Relaxed structures: MnZn3

In MnZn3, every Zn atom was replaced by Cd or Hg. Each began in the structure of MnZn3, and the atoms and the lattice relaxed within its symmetry.

MnZn3 (P4/mmm), spin-polarized, relaxed in PBEsol (VASP):
{"group": "P4/mmm", "cell": {"a": 3.806, "c": 3.61}, "sites": [["Mn", "1a", 0, 0, 0], ["Zn", "1c", 0.5, 0.5, 0], ["Zn", "2e", 0, 0.5, 0.5]]}
